Relaxed structures: Sc3NiZn2

In Sc3NiZn2, every Zn atom was replaced by Cu, In or Au. Each began in the structure of Sc3NiZn2, and the atoms and the lattice relaxed within its symmetry.

Sc3NiZn2 (P4/mmm), relaxed in LDA (VASP):
{"group": "P4/mmm", "cell": {"a": 3.187, "c": 9.681}, "sites": [["Ni", "1d", 0.5, 0.5, 0.5], ["Sc", "1a", 0, 0, 0], ["Sc", "2g", 0, 0, 0.3468], ["Zn", "2h", 0.5, 0.5, 0.1714]]}

Sc3NiZn2 (P4/mmm), relaxed in r2SCAN+rVV10 (our DFT code):
{"group": "P4/mmm", "cell": {"a": 3.24, "c": 9.872}, "sites": [["Ni", "1d", 0.5, 0.5, 0.5], ["Sc", "1a", 0, 0, 0], ["Sc", "2g", 0, 0, 0.3462], ["Zn", "2h", 0.5, 0.5, 0.1719]]}

Sc3NiCu2 (P4/mmm), relaxed in PBEsol (our DFT code):
{"group": "P4/mmm", "cell": {"a": 3.168, "c": 9.611}, "sites": [["Cu", "2h", 0.5, 0.5, 0.1703], ["Ni", "1d", 0.5, 0.5, 0.5], ["Sc", "1a", 0, 0, 0], ["Sc", "2g", 0, 0, 0.3401]]}

Sc3NiCu2 (P4/mmm), relaxed in r2SCAN+rVV10 (our DFT code):
{"group": "P4/mmm", "cell": {"a": 3.186, "c": 9.637}, "sites": [["Cu", "2h", 0.5, 0.5, 0.1715], ["Ni", "1d", 0.5, 0.5, 0.5], ["Sc", "1a", 0, 0, 0], ["Sc", "2g", 0, 0, 0.3396]]}

Sc3NiIn2 (P4/mmm), spin-polarized, relaxed in PBEsol (our DFT code):
{"group": "P4/mmm", "cell": {"a": 3.201, "c": 11.423}, "sites": [["In", "2h", 0.5, 0.5, 0.1828], ["Ni", "1d", 0.5, 0.5, 0.5], ["Sc", "1a", 0, 0, 0], ["Sc", "2g", 0, 0, 0.3689]]}

Sc3NiIn2 (P4/mmm), spin-polarized, relaxed in r2SCAN+rVV10 (our DFT code):
{"group": "P4/mmm", "cell": {"a": 3.213, "c": 11.529}, "sites": [["In", "2h", 0.5, 0.5, 0.1832], ["Ni", "1d", 0.5, 0.5, 0.5], ["Sc", "1a", 0, 0, 0], ["Sc", "2g", 0, 0, 0.3692]]}

Sc3NiAu2 (P4/mmm), relaxed in PBEsol (our DFT code):
{"group": "P4/mmm", "cell": {"a": 3.277, "c": 9.893}, "sites": [["Au", "2h", 0.5, 0.5, 0.1752], ["Ni", "1d", 0.5, 0.5, 0.5], ["Sc", "1a", 0, 0, 0], ["Sc", "2g", 0, 0, 0.349]]}

Sc3NiAu2 (P4/mmm), relaxed in LDA (VASP):
{"group": "P4/mmm", "cell": {"a": 3.241, "c": 9.812}, "sites": [["Au", "2h", 0.5, 0.5, 0.1758], ["Ni", "1d", 0.5, 0.5, 0.5], ["Sc", "1a", 0, 0, 0], ["Sc", "2g", 0, 0, 0.3501]]}

Sc3NiAu2 (P4/mmm), relaxed in r2SCAN+rVV10 (our DFT code):
{"group": "P4/mmm", "cell": {"a": 3.299, "c": 9.88}, "sites": [["Au", "2h", 0.5, 0.5, 0.1762], ["Ni", "1d", 0.5, 0.5, 0.5], ["Sc", "1a", 0, 0, 0], ["Sc", "2g", 0, 0, 0.3485]]}

Sc3NiAu2 (P4/mmm), held on the lattice of Sc3NiZn2, relaxed in r2SCAN (our DFT code):
{"group": "P4/mmm", "cell": {"a": 3.251, "c": 9.911}, "sites": [["Au", "2h", 0.5, 0.5, 0.1764], ["Ni", "1d", 0.5, 0.5, 0.5], ["Sc", "1a", 0, 0, 0], ["Sc", "2g", 0, 0, 0.3496]]}

Sc3NiAu2 (P4/mmm), held on the lattice of Sc3NiZn2, relaxed in PBEsol (our DFT code):
{"group": "P4/mmm", "cell": {"a": 3.225, "c": 9.817}, "sites": [["Au", "2h", 0.5, 0.5, 0.1757], ["Ni", "1d", 0.5, 0.5, 0.5], ["Sc", "1a", 0, 0, 0], ["Sc", "2g", 0, 0, 0.3499]]}

Sc3NiAu2 (P4/mmm), held on the lattice of Sc3NiZn2, relaxed in r2SCAN+rVV10 (our DFT code):
{"group": "P4/mmm", "cell": {"a": 3.24, "c": 9.872}, "sites": [["Au", "2h", 0.5, 0.5, 0.1764], ["Ni", "1d", 0.5, 0.5, 0.5], ["Sc", "1a", 0, 0, 0], ["Sc", "2g", 0, 0, 0.3496]]}
